Relaxed structures: Si12Ge11S

A second S atom was put on Ge sites at different distances from the first, in S-doped SiGe. All runs used one cell of 24 atoms, in which the atoms and the lattice relaxed.

Si12Ge11S (P3m1), relaxed in r2SCAN (VASP):
{"group": "P3m1", "cell": {"a": 7.848, "c": 9.617}, "sites": [["Ge", "1b", "1/3", "2/3", 0.1715], ["Ge", "1c", "2/3", "1/3", 0.8422], ["Ge", "3d", 0.1762, 0.3525, 0.8365], ["Ge", "3d", 0.3312, 0.1656, 0.1684], ["Ge", "3d", 0.5032, 0.0063, 0.7441], ["S", "1a", 0, 0, 0.7277], ["Si", "1a", 0, 0, 0.4967], ["Si", "1b", "1/3", "2/3", 0.4239], ["Si", "1c", "2/3", "1/3", 0.0898], ["Si", "3d", 0.1676, 0.3353, 0.0849], ["Si", "3d", 0.3319, 0.1659, 0.4197], ["Si", "3d", 0.5004, 0.0008, 0.4957]]}

Si12Ge11S (P3m1), relaxed in PBEsol (GPAW):
{"group": "P3m1", "cell": {"a": 7.88, "c": 9.535}, "sites": [["Ge", "1b", "1/3", "2/3", 0.1672], ["Ge", "1c", "2/3", "1/3", 0.8424], ["Ge", "3d", 0.1749, 0.3499, 0.8336], ["Ge", "3d", 0.3298, 0.1649, 0.1695], ["Ge", "3d", 0.5037, 0.0073, 0.7424], ["S", "1a", 0, 0, 0.7398], ["Si", "1a", 0, 0, 0.4998], ["Si", "1b", "1/3", "2/3", 0.422], ["Si", "1c", "2/3", "1/3", 0.0938], ["Si", "3d", 0.1668, 0.3335, 0.0847], ["Si", "3d", 0.3309, 0.1655, 0.4227], ["Si", "3d", 0.5003, 0.0006, 0.4922]]}

Si6Ge5S (Cm), close pair, relaxed in r2SCAN (VASP):
{"group": "Cm", "cell": {"a": 13.856, "b": 7.802, "c": 9.452, "beta": 91.89}, "sites": [["Ge", "2a", 0.0032, 0.5, 0.2602], ["Ge", "2a", 0.1619, 0.5, 0.1576], ["Ge", "2a", 0.3306, 0.5, 0.8318], ["Ge", "2a", 0.342, 0, 0.8332], ["Ge", "4b", 0.0851, 0.2428, 0.8335], ["Ge", "4b", 0.2513, 0.2577, 0.2522], ["Ge", "4b", 0.4152, 0.247, 0.1689], ["S", "2a", 0.1898, 0, 0.144], ["S", "2a", 0.4839, 0.5, 0.2727], ["Si", "2a", 0.1662, 0.5, 0.9069], ["Si", "2a", 0.1797, 0, 0.9107], ["Si", "2a", 0.3247, 0.5, 0.5772], ["Si", "2a", 0.3356, 0, 0.5786], ["Si", "2a", 0.4871, 0.5, 0.5081], ["Si", "2a", 0.4998, 0, 0.5115], ["Si", "4b", 0.0805, 0.2433, 0.5776], ["Si", "4b", 0.2439, 0.2435, 0.5064], ["Si", "4b", 0.4218, 0.2576, 0.915]]}

Si6Ge5S (Cm), close pair, relaxed in PBEsol (GPAW):
{"group": "Cm", "cell": {"a": 13.899, "b": 7.803, "c": 9.437, "beta": 92.05}, "sites": [["Ge", "2a", 0.003, 0.5, 0.261], ["Ge", "2a", 0.1608, 0.5, 0.1564], ["Ge", "2a", 0.33, 0.5, 0.8304], ["Ge", "2a", 0.3433, 0, 0.834], ["Ge", "4b", 0.0849, 0.2411, 0.8335], ["Ge", "4b", 0.251, 0.2583, 0.2529], ["Ge", "4b", 0.4147, 0.2484, 0.1699], ["S", "2a", 0.19, 0, 0.1457], ["S", "2a", 0.4866, 0.5, 0.271], ["Si", "2a", 0.0003, 0.5, 0.5135], ["Si", "2a", 0.1657, 0.5, 0.9044], ["Si", "2a", 0.1811, 0, 0.9109], ["Si", "2a", 0.3239, 0.5, 0.5748], ["Si", "2a", 0.3365, 0, 0.5786], ["Si", "2a", 0.4861, 0.5, 0.5074], ["Si", "4b", 0.0803, 0.242, 0.577], ["Si", "4b", 0.2435, 0.2423, 0.5078], ["Si", "4b", 0.422, 0.2589, 0.915]]}

Si6Ge5S (Pm), middle pair, relaxed in r2SCAN (VASP):
{"group": "Pm", "cell": {"a": 6.76, "b": 3.909, "c": 9.762, "beta": 97.51}, "sites": [["Ge", "1a", 0.1962, 0, 0.8256], ["Ge", "1a", 0.4745, 0, 0.2519], ["Ge", "1a", 0.8083, 0, 0.1746], ["Ge", "1b", 0.3253, 0.5, 0.1359], ["Ge", "1b", 0.7039, 0.5, 0.8339], ["S", "1b", 0.9793, 0.5, 0.2812], ["Si", "1a", 0.1512, 0, 0.576], ["Si", "1a", 0.4768, 0, 0.5012], ["Si", "1a", 0.8828, 0, 0.9266], ["Si", "1b", 0.3804, 0.5, 0.9037], ["Si", "1b", 0.6532, 0.5, 0.5838], ["Si", "1b", 0.9678, 0.5, 0.5056]]}

Si6Ge5S (Pm), middle pair, relaxed in PBEsol (GPAW):
{"group": "Pm", "cell": {"a": 6.657, "b": 3.888, "c": 9.752, "beta": 100.7}, "sites": [["Ge", "1a", 0.2705, 0, 0.1211], ["Ge", "1a", 0.7454, 0, 0.8421], ["Ge", "1b", 0.2318, 0.5, 0.8249], ["Ge", "1b", 0.4369, 0.5, 0.2494], ["Ge", "1b", 0.769, 0.5, 0.1603], ["S", "1a", 0.9509, 0, 0.2772], ["Si", "1a", 0.4212, 0, 0.914], ["Si", "1a", 0.6534, 0, 0.5892], ["Si", "1a", 0.9614, 0, 0.5048], ["Si", "1b", 0.1526, 0.5, 0.5746], ["Si", "1b", 0.4726, 0.5, 0.5013], ["Si", "1b", 0.9342, 0.5, 0.941]]}

Si6Ge5S (P3m1), far pair, relaxed in r2SCAN (VASP):
{"group": "P3m1", "cell": {"a": 7.867, "c": 9.596}, "sites": [["Ge", "1b", "1/3", "2/3", 0.1674], ["Ge", "3d", 0.0094, 0.5047, 0.7449], ["Ge", "3d", 0.1706, 0.3413, 0.836], ["Ge", "3d", 0.332, 0.166, 0.1676], ["S", "1a", 0, 0, 0.7245], ["S", "1c", "2/3", "1/3", 0.8598], ["Si", "1a", 0, 0, 0.4921], ["Si", "1b", "1/3", "2/3", 0.4217], ["Si", "1c", "2/3", "1/3", 0.0887], ["Si", "3d", 0.0006, 0.5003, 0.495], ["Si", "3d", 0.167, 0.334, 0.085], ["Si", "3d", 0.3334, 0.1667, 0.4201]]}

Si6Ge5S (P3m1), far pair, relaxed in PBEsol (GPAW):
{"group": "P3m1", "cell": {"a": 7.872, "c": 9.583}, "sites": [["Ge", "1b", "1/3", "2/3", 0.1672], ["Ge", "3d", 0.0063, 0.5032, 0.7455], ["Ge", "3d", 0.1691, 0.3382, 0.8349], ["Ge", "3d", 0.3315, 0.1657, 0.1678], ["S", "1a", 0, 0, 0.7266], ["S", "1c", "2/3", "1/3", 0.8575], ["Si", "1a", 0, 0, 0.4911], ["Si", "1b", "1/3", "2/3", 0.4231], ["Si", "1c", "2/3", "1/3", 0.0893], ["Si", "3d", 0, 0.5, 0.4947], ["Si", "3d", 0.1669, 0.3337, 0.0848], ["Si", "3d", 0.3337, 0.1669, 0.4207]]}
